Relaxed structures: LiTaO3

A uniaxial stress strained LiTaO3 along [11-20]. Positive strain is tensile. The atoms and the rest of the lattice relaxed, so that the only stress is the imposed one.

LiTaO3 (R3c), -0.5% uniaxial strain along [11-20], relaxed in PBEsol (VASP):
{"group": "Cc", "cell": {"a": 8.916, "b": 5.118, "c": 5.478, "beta": 122.9}, "sites": [["Li", "4a", 0.4677, 0.2497, 0.1527], ["O", "4a", 0.0089, 0.1251, 0.2926], ["O", "4a", 0.2047, 0.4293, 0.7927], ["O", "4a", 0.3295, 0.0545, 0.2934], ["Ta", "4a", 0.2509, 0.2496, 0.5039]]}

LiTaO3 (R3c), +0.5% uniaxial strain along [11-20], relaxed in PBEsol (VASP):
{"group": "Cc", "cell": {"a": 8.905, "b": 5.17, "c": 5.462, "beta": 122.88}, "sites": [["Li", "4a", 0.0319, 0.2503, 0.8455], ["O", "4a", 0.1718, 0.0536, 0.7081], ["O", "4a", 0.2949, 0.4308, 0.2074], ["O", "4a", 0.4911, 0.127, 0.7073], ["Ta", "4a", 0.2484, 0.2504, 0.4963]]}

LiTaO3 (R3c), +1% uniaxial strain along [11-20], other dimensions held, relaxed in PBEsol (VASP):
{"group": "Cc", "cell": {"a": 8.91, "b": 5.196, "c": 5.47, "beta": 122.89}, "sites": [["Li", "4a", 0.0319, 0.2504, 0.8451], ["O", "4a", 0.1728, 0.0529, 0.7085], ["O", "4a", 0.2944, 0.4321, 0.2077], ["O", "4a", 0.4911, 0.1285, 0.707], ["Ta", "4a", 0.248, 0.2508, 0.4964]]}
